Relaxed structures: GeNb2SiSb2

In GeNb2SiSb2, every Nb atom was replaced by Ti, Mo or Hf. Each began in the structure of GeNb2SiSb2, and the atoms and the lattice relaxed within its symmetry.

GeNb2SiSb2 (P-4m2), relaxed in optB86b-vdW (VASP):
{"group": "P-4m2", "cell": {"a": 3.702, "c": 8.239}, "sites": [["Ge", "1a", 0, 0, 0], ["Nb", "2g", 0, 0.5, 0.2425], ["Sb", "2g", 0, 0.5, 0.6152], ["Si", "1b", 0.5, 0.5, 0]]}

GeNb2SiSb2 (P-4m2), relaxed in r2SCAN+D3(BJ) (our DFT code):
{"group": "P-4m2", "cell": {"a": 3.669, "c": 8.184}, "sites": [["Ge", "1a", 0, 0, 0], ["Nb", "2g", 0, 0.5, 0.2424], ["Sb", "2g", 0, 0.5, 0.6142], ["Si", "1b", 0.5, 0.5, 0]]}

GeNb2SiSb2 (P-4m2), relaxed in mBEEF (VASP):
{"group": "P-4m2", "cell": {"a": 3.655, "c": 8.151}, "sites": [["Ge", "1a", 0, 0, 0], ["Nb", "2g", 0, 0.5, 0.2424], ["Sb", "2g", 0, 0.5, 0.6147], ["Si", "1b", 0.5, 0.5, 0]]}

GeNb2SiSb2 (P-4m2), relaxed in HSE06 (our DFT code):
{"group": "P-4m2", "cell": {"a": 3.673, "c": 8.167}, "sites": [["Ge", "1a", 0, 0, 0], ["Nb", "2g", 0, 0.5, 0.2431], ["Sb", "2g", 0, 0.5, 0.6146], ["Si", "1b", 0.5, 0.5, 0]]}

GeNb2SiSb2 (P-4m2), relaxed in WC (SIESTA):
{"group": "P-4m2", "cell": {"a": 3.692, "c": 8.219}, "sites": [["Ge", "1a", 0, 0, 0], ["Nb", "2g", 0, 0.5, 0.2418], ["Sb", "2g", 0, 0.5, 0.6159], ["Si", "1b", 0.5, 0.5, 0]]}

GeTi2SiSb2 (P-4m2), relaxed in PBEsol (our DFT code):
{"group": "P-4m2", "cell": {"a": 3.636, "c": 8.124}, "sites": [["Ge", "1a", 0, 0, 0], ["Sb", "2g", 0, 0.5, 0.6165], ["Si", "1b", 0.5, 0.5, 0], ["Ti", "2g", 0, 0.5, 0.2445]]}

GeTi2SiSb2 (P-4m2), relaxed in optB86b-vdW (VASP):
{"group": "P-4m2", "cell": {"a": 3.675, "c": 8.186}, "sites": [["Ge", "1a", 0, 0, 0], ["Sb", "2g", 0, 0.5, 0.6176], ["Si", "1b", 0.5, 0.5, 0], ["Ti", "2g", 0, 0.5, 0.2447]]}

GeTi2SiSb2 (P-4m2), relaxed in r2SCAN+D3(BJ) (our DFT code):
{"group": "P-4m2", "cell": {"a": 3.636, "c": 8.158}, "sites": [["Ge", "1a", 0, 0, 0], ["Sb", "2g", 0, 0.5, 0.6158], ["Si", "1b", 0.5, 0.5, 0], ["Ti", "2g", 0, 0.5, 0.244]]}

GeTi2SiSb2 (P-4m2), relaxed in HSE06 (our DFT code):
{"group": "P-4m2", "cell": {"a": 3.641, "c": 8.171}, "sites": [["Ge", "1a", 0, 0, 0], ["Sb", "2g", 0, 0.5, 0.6171], ["Si", "1b", 0.5, 0.5, 0], ["Ti", "2g", 0, 0.5, 0.2445]]}

GeTi2SiSb2 (P-4m2), relaxed in WC (SIESTA):
{"group": "P-4m2", "cell": {"a": 3.667, "c": 8.18}, "sites": [["Ge", "1a", 0, 0, 0], ["Sb", "2g", 0, 0.5, 0.618], ["Si", "1b", 0.5, 0.5, 0], ["Ti", "2g", 0, 0.5, 0.2441]]}

GeMo2SiSb2 (P-4m2), unstable to distortion according to a learned potential, relaxed in PBEsol (our DFT code):
{"group": "P-4m2", "cell": {"a": 3.65, "c": 7.887}, "sites": [["Ge", "1a", 0, 0, 0], ["Mo", "2g", 0, 0.5, 0.2358], ["Sb", "2g", 0, 0.5, 0.6215], ["Si", "1b", 0.5, 0.5, 0]]}

GeMo2SiSb2 (P-4m2), unstable to distortion according to a learned potential, relaxed in optB86b-vdW (VASP):
{"group": "P-4m2", "cell": {"a": 3.684, "c": 7.956}, "sites": [["Ge", "1a", 0, 0, 0], ["Mo", "2g", 0, 0.5, 0.2352], ["Sb", "2g", 0, 0.5, 0.622], ["Si", "1b", 0.5, 0.5, 0]]}

GeMo2SiSb2 (P-4m2), unstable to distortion according to a learned potential, relaxed in r2SCAN+D3(BJ) (our DFT code):
{"group": "P-4m2", "cell": {"a": 3.648, "c": 7.921}, "sites": [["Ge", "1a", 0, 0, 0], ["Mo", "2g", 0, 0.5, 0.2347], ["Sb", "2g", 0, 0.5, 0.6211], ["Si", "1b", 0.5, 0.5, 0]]}

GeMo2SiSb2 (P-4m2), unstable to distortion according to a learned potential, relaxed in HSE06 (our DFT code):
{"group": "P-4m2", "cell": {"a": 3.649, "c": 7.902}, "sites": [["Ge", "1a", 0, 0, 0], ["Mo", "2g", 0, 0.5, 0.2348], ["Sb", "2g", 0, 0.5, 0.6219], ["Si", "1b", 0.5, 0.5, 0]]}

GeMo2SiSb2 (P-4m2), unstable to distortion according to a learned potential, relaxed in WC (SIESTA):
{"group": "P-4m2", "cell": {"a": 3.685, "c": 7.932}, "sites": [["Ge", "1a", 0, 0, 0], ["Mo", "2g", 0, 0.5, 0.2353], ["Sb", "2g", 0, 0.5, 0.6221], ["Si", "1b", 0.5, 0.5, 0]]}

GeHf2SiSb2 (P-4m2), relaxed in PBEsol (our DFT code):
{"group": "P-4m2", "cell": {"a": 3.738, "c": 8.5}, "sites": [["Ge", "1a", 0, 0, 0], ["Hf", "2g", 0, 0.5, 0.2459], ["Sb", "2g", 0, 0.5, 0.6111], ["Si", "1b", 0.5, 0.5, 0]]}

GeHf2SiSb2 (P-4m2), relaxed in optB86b-vdW (VASP):
{"group": "P-4m2", "cell": {"a": 3.778, "c": 8.551}, "sites": [["Ge", "1a", 0, 0, 0], ["Hf", "2g", 0, 0.5, 0.2463], ["Sb", "2g", 0, 0.5, 0.6127], ["Si", "1b", 0.5, 0.5, 0]]}

GeHf2SiSb2 (P-4m2), relaxed in r2SCAN+D3(BJ) (our DFT code):
{"group": "P-4m2", "cell": {"a": 3.743, "c": 8.541}, "sites": [["Ge", "1a", 0, 0, 0], ["Hf", "2g", 0, 0.5, 0.2455], ["Sb", "2g", 0, 0.5, 0.611], ["Si", "1b", 0.5, 0.5, 0]]}

GeHf2SiSb2 (P-4m2), relaxed in mBEEF (VASP):
{"group": "P-4m2", "cell": {"a": 3.731, "c": 8.46}, "sites": [["Ge", "1a", 0, 0, 0], ["Hf", "2g", 0, 0.5, 0.2452], ["Sb", "2g", 0, 0.5, 0.6103], ["Si", "1b", 0.5, 0.5, 0]]}

GeHf2SiSb2 (P-4m2), relaxed in HSE06 (our DFT code):
{"group": "P-4m2", "cell": {"a": 3.754, "c": 8.596}, "sites": [["Ge", "1a", 0, 0, 0], ["Hf", "2g", 0, 0.5, 0.2464], ["Sb", "2g", 0, 0.5, 0.6112], ["Si", "1b", 0.5, 0.5, 0]]}

GeHf2SiSb2 (P-4m2), relaxed in WC (SIESTA):
{"group": "P-4m2", "cell": {"a": 3.766, "c": 8.528}, "sites": [["Ge", "1a", 0, 0, 0], ["Hf", "2g", 0, 0.5, 0.2453], ["Sb", "2g", 0, 0.5, 0.6133], ["Si", "1b", 0.5, 0.5, 0]]}

GeHf2SiSb2 (P-4m2), held on the lattice of GeNb2SiSb2, relaxed in r2SCAN (our DFT code):
{"group": "P-4m2", "cell": {"a": 3.691, "c": 8.229}, "sites": [["Ge", "1a", 0, 0, 0], ["Hf", "2g", 0, 0.5, 0.2467], ["Sb", "2g", 0, 0.5, 0.6112], ["Si", "1b", 0.5, 0.5, 0]]}

GeHf2SiSb2 (P-4m2), held on the lattice of GeNb2SiSb2, relaxed in PBEsol (our DFT code):
{"group": "P-4m2", "cell": {"a": 3.661, "c": 8.177}, "sites": [["Ge", "1a", 0, 0, 0], ["Hf", "2g", 0, 0.5, 0.247], ["Sb", "2g", 0, 0.5, 0.6112], ["Si", "1b", 0.5, 0.5, 0]]}

GeHf2SiSb2 (P-4m2), held on the lattice of GeNb2SiSb2, relaxed in optB86b-vdW (VASP):
{"group": "P-4m2", "cell": {"a": 3.702, "c": 8.239}, "sites": [["Ge", "1a", 0, 0, 0], ["Hf", "2g", 0, 0.5, 0.2473], ["Sb", "2g", 0, 0.5, 0.6124], ["Si", "1b", 0.5, 0.5, 0]]}

GeHf2SiSb2 (P-4m2), held on the lattice of GeNb2SiSb2, relaxed in r2SCAN+D3(BJ) (our DFT code):
{"group": "P-4m2", "cell": {"a": 3.669, "c": 8.185}, "sites": [["Ge", "1a", 0, 0, 0], ["Hf", "2g", 0, 0.5, 0.2467], ["Sb", "2g", 0, 0.5, 0.6109], ["Si", "1b", 0.5, 0.5, 0]]}

GeHf2SiSb2 (P-4m2), held on the lattice of GeNb2SiSb2, relaxed in HSE06 (our DFT code):
{"group": "P-4m2", "cell": {"a": 3.673, "c": 8.168}, "sites": [["Ge", "1a", 0, 0, 0], ["Hf", "2g", 0, 0.5, 0.2475], ["Sb", "2g", 0, 0.5, 0.6109], ["Si", "1b", 0.5, 0.5, 0]]}

GeHf2SiSb2 (P-4m2), held on the lattice of GeNb2SiSb2, relaxed in WC (SIESTA):
{"group": "P-4m2", "cell": {"a": 3.692, "c": 8.219}, "sites": [["Ge", "1a", 0, 0, 0], ["Hf", "2g", 0, 0.5, 0.2466], ["Sb", "2g", 0, 0.5, 0.6132], ["Si", "1b", 0.5, 0.5, 0]]}
